LaPtZnSn (R3m)

LaPtZnSn was modelled from LaPtPdSn (R3m) by replacing Pd by Zn.

How was it computed?
We optimised the atoms and lattice with plane-wave r2SCAN in our DFT code, keeping the symmetry. For comparison we relaxed it with PBEsol (our DFT code).

Computing times, on virtual CPUs of a shared AMD EPYC server
Method | k-points | One run
r2SCAN (our DFT code) | 10×10×10 | 74 s on 1 CPU
PBEsol (our DFT code) | 10×10×10 | 38 s on 1 CPU
LAK (VASP) | 10×10×10 | not given
TM (VASP) | 10×10×10 | not given
HSE06 (our DFT code) | 8×8×8 | 68 s on 4 CPUs
HSE12s (our DFT code) | 8×8×8 | 75 s on 4 CPUs
One run is the wall time to compute the 4-atom cell from scratch, at fixed geometry with those k-points, plus any analysis of its bands, orbitals and charges, which differs between methods.

A machine-learned potential finds that this structure, once disturbed, distorts and gains at least 18 meV per atom. The plasma energy is the unscreened one, from the bands' slopes on the Fermi surface, which was sampled on a fine grid of its own, and not on the k-mesh. It is not the plasmon's energy, which is shifted by transitions between bands. Among metals that have been measured, Drude fits to optical data mostly come within 10% of such values for simple and noble metals. They are up to about 40% lower for transition metals and their compounds, and lower still for strongly correlated ones. The mean over directions is a root mean square, and can be far from the value in any one direction: here the values in the basal plane and along c differ by a factor of up to 1.7. Spin-orbit coupling can matter with Pt: in tests on metals with 5d elements, it lowered the plasma energy by 5% typically and 17% at most. The product ρλ of resistivity and mean free path follows from the Fermi surface alone, which was sampled on a fine grid of its own, and not on the k-mesh. It assumes one mean free path λ for all electrons, and gives neither ρ nor λ by itself. The smaller it is, the less resistivity a thin film's or wire's surfaces add. As a guide to real films it is rough: among metals that have been measured, fits to resistivity against thickness match it for some, and are larger for most, at times tenfold. The mean over directions is a harmonic one, and can be far from the value in any one direction: here the values in the basal plane and along c differ by a factor of up to 2.3. Spin-orbit coupling can matter with Pt: in tests on W and Pt, it raised ρλ by 10 to 25%.

Where are the atoms?
The crystal is trigonal (R3m). Its primitive cell in POSCAR format:
LaPtZnSn
1.0
2.2862 1.3199 5.1033
-2.2862 1.3199 5.1033
0 -2.6399 5.1033
Zn Sn La Pt
1 1 1 1
Direct
0.7824 0.7824 0.7824
0.5133 0.5133 0.5133
0.0004 0.0004 0.0004
0.2069 0.2069 0.2069

What does the calculation predict?
Property | r2SCAN | PBEsol
Formation energy (eV/atom) | −0.726 | −0.658
Volume per atom (Å³) | 23.10 | 22.18
Drude plasma energy (mean over directions), in eV | 4.79 | 4.69
Resistivity times mean free path, ρλ (mean over directions), in 10⁻¹⁶ Ω m² | 13.7 | 12.8

It has no band gap in r2SCAN. It has none in HSE06 or HSE12s either.

What is known of its stability?
At 0 K, PBEsol finds no imaginary vibration at the zone centre, though the machine-learned potential MACE-MPA-0 finds a vibration that is very soft or unstable.